Relaxed structures: RhCoPt2

Films of RhCoPt2 were cut with (10-10) or (11-20) faces. Each has the bulk's composition, and bare surfaces. The in-plane lattice was held at the bulk's, and all atoms relaxed.

The (10-10) surface of RhCoPt2 (R-3m), 7.8 Å film, spin-polarized, relaxed in PBEsol:
40
Lattice="2.6999 0 0 0 26.0164 0 0 0 20.0138" pbc="T T F"
Pt 1.35 15.449 6.515
Pt 1.35 2.167 6.629
Rh 1.35 21.839 6.632
Co 1.35 8.747 6.869
Pt 0 10.807 7.298
Pt 0 23.998 7.341
Rh 0 4.349 7.416
Co 0 17.416 7.43
Pt 1.35 6.554 7.916
Pt 1.35 19.508 7.871
Rh 1.35 13.032 8.007
Co 1.35 -0.001 8.193
Pt 0 15.267 8.789
Pt 0 2.058 8.929
Co 0 8.688 8.856
Rh 0 21.699 8.857
Co 1.35 17.384 9.558
Rh 1.35 4.355 9.709
Pt 1.35 10.749 9.675
Pt 1.35 23.943 9.719
Pt 0 6.596 10.339
Rh 0 12.989 10.305
Pt 0 19.417 10.295
Co 0 25.977 10.456
Pt 1.35 15.286 11.085
Pt 1.35 2.077 11.225
Co 1.35 8.656 11.158
Rh 1.35 21.661 11.156
Co 0 17.345 11.821
Rh 0 4.312 12.007
Pt 0 10.79 12.098
Pt 0 23.853 12.143
Rh 1.35 12.995 12.598
Co 1.35 25.945 12.583
Pt 1.35 6.537 12.716
Pt 1.35 19.363 12.673
Co 0 8.597 13.145
Pt 0 15.177 13.385
Rh 0 21.522 13.382
Pt 0 1.895 13.499

The (10-10) surface of RhCoPt2 (R-3m), 7.8 Å film, spin-polarized, relaxed in r2SCAN (doubtful):
40
Lattice="2.7111 0 0 0 26.5072 0 0 0 20.0138" pbc="T T F"
Pt 1.356 2.223 6.513
Pt 1.356 15.76 6.559
Rh 1.356 22.222 6.613
Co 1.356 8.91 6.902
Rh 0 4.423 7.349
Pt 0 11.006 7.255
Pt 0 24.421 7.338
Co 0 17.73 7.493
Pt 1.356 19.875 7.863
Co 1.356 0.005 8.04
Pt 1.356 6.679 7.953
Rh 1.356 13.282 7.969
Pt 0 2.078 8.829
Co 0 8.855 8.912
Pt 0 15.553 8.869
Rh 0 22.098 8.851
Pt 1.356 10.985 9.648
Co 1.356 17.707 9.605
Rh 1.356 4.426 9.671
Pt 1.356 24.407 9.723
Rh 0 13.245 10.343
Pt 0 19.772 10.291
Pt 0 6.687 10.366
Co 0 26.471 10.409
Pt 1.356 2.118 11.145
Co 1.356 8.816 11.102
Pt 1.356 15.593 11.185
Rh 1.356 22.081 11.163
Rh 0 4.389 12.045
Co 0 17.666 11.974
Pt 0 10.992 12.061
Pt 0 24.304 12.151
Co 1.356 26.449 12.52
Rh 1.356 13.248 12.665
Pt 1.356 19.757 12.676
Pt 1.356 6.665 12.759
Co 0 8.762 13.112
Rh 0 21.956 13.4
Pt 0 1.911 13.455
Pt 0 15.448 13.5

The (11-20) surface of RhCoPt2 (R-3m), 9.4 Å film, spin-polarized, relaxed in PBEsol:
28
Lattice="8.8111 0.0001 0 -0.8273 4.6025 0 0 0 21.0988" pbc="T T F"
Rh 4.406 0 6.617
Pt 1.893 1.155 6.576
Pt 6.091 3.448 6.576
Co -0.414 2.301 6.829
Pt 6.46 1.148 7.768
Rh 3.992 2.301 7.834
Pt 1.524 3.455 7.768
Co 0 0 7.885
Rh 4.406 0 9.226
Pt 1.905 1.133 9.221
Co -0.414 2.301 9.211
Pt 6.078 3.469 9.221
Co 0 0 10.549
Pt 6.5 1.173 10.549
Rh 3.992 2.301 10.549
Pt 1.484 3.429 10.549
Rh 4.406 0 11.873
Pt 1.905 1.133 11.878
Co -0.414 2.301 11.888
Pt 6.078 3.469 11.878
Co 0 0 13.213
Pt 6.46 1.148 13.33
Rh 3.992 2.301 13.265
Pt 1.524 3.455 13.33
Co -0.414 2.301 14.27
Rh 4.406 0 14.482
Pt 1.893 1.155 14.523
Pt 6.091 3.448 14.523

The (11-20) surface of RhCoPt2 (R-3m), 9.4 Å film, spin-polarized, relaxed in r2SCAN (doubtful):
28
Lattice="8.9733 0.0226 0 -0.8308 4.6217 0 0 0 21.0988" pbc="T T F"
Rh 4.487 0.011 6.569
Pt 1.91 1.171 6.552
Pt 6.232 3.474 6.552
Co -0.415 2.311 6.849
Pt 6.581 1.156 7.756
Rh 4.071 2.322 7.756
Pt 1.561 3.489 7.756
Co 0 0 7.891
Rh 4.487 0.011 9.213
Pt 1.941 1.162 9.214
Co -0.415 2.311 9.246
Pt 6.201 3.483 9.214
Co 0 0 10.549
Pt 6.62 1.173 10.549
Rh 4.071 2.322 10.549
Pt 1.522 3.471 10.549
Rh 4.487 0.011 11.886
Pt 1.941 1.162 11.885
Co -0.415 2.311 11.853
Pt 6.201 3.483 11.885
Co 0 0 13.208
Pt 6.581 1.156 13.343
Rh 4.071 2.322 13.342
Pt 1.561 3.489 13.343
Co -0.415 2.311 14.25
Rh 4.487 0.011 14.529
Pt 1.91 1.171 14.547
Pt 6.232 3.474 14.547
